Relaxed structures: CaTi2O5

Hydrostatic pressure was applied to CaTi2O5. The atoms and the lattice relaxed at each pressure.

CaTi2O5 (Pmmn), relaxed in PBE (GPAW):
{"group": "Pmmn", "origin": 2, "cell": {"a": 3.615, "b": 11.765, "c": 5.047}, "sites": [["Ca", "2b", 0.25, 0.75, 0.8754], ["O", "2a", 0.25, 0.25, 0.4443], ["O", "4e", 0.25, 0.1303, 0.9285], ["O", "4e", 0.25, 0.5748, 0.5416], ["Ti", "4e", 0.25, 0.0998, 0.595]]}

CaTi2O5 (Pmmn), at 5 GPa, relaxed in PBE (GPAW):
{"group": "Pmmn", "origin": 2, "cell": {"a": 3.632, "b": 11.495, "c": 4.722}, "sites": [["Ca", "2b", 0.25, 0.75, 0.8431], ["O", "2a", 0.25, 0.25, 0.49], ["O", "4e", 0.25, 0.1214, 0.9847], ["O", "4e", 0.25, 0.577, 0.516], ["Ti", "4e", 0.25, 0.0949, 0.626]]}

CaTi2O5 (Pmmn), at 10 GPa, relaxed in PBE (GPAW):
{"group": "Pmmn", "origin": 2, "cell": {"a": 3.655, "b": 11.352, "c": 4.428}, "sites": [["Ca", "2b", 0.25, 0.75, 0.8287], ["O", "2a", 0.25, 0.25, 0.5269], ["O", "4e", 0.25, 0.114, 0.0288], ["O", "4e", 0.25, 0.5783, 0.4949], ["Ti", "4e", 0.25, 0.0909, 0.6439]]}

CaTi2O5 (Pmmn), at 15 GPa, relaxed in PBE (GPAW):
{"group": "Pmmn", "origin": 2, "cell": {"a": 3.733, "b": 11.474, "c": 4.043}, "sites": [["Ca", "2b", 0.25, 0.75, 0.8564], ["O", "2a", 0.25, 0.25, 0.5419], ["O", "4e", 0.25, 0.1088, 0.0523], ["O", "4e", 0.25, 0.5797, 0.486], ["Ti", "4e", 0.25, 0.0896, 0.6267]]}
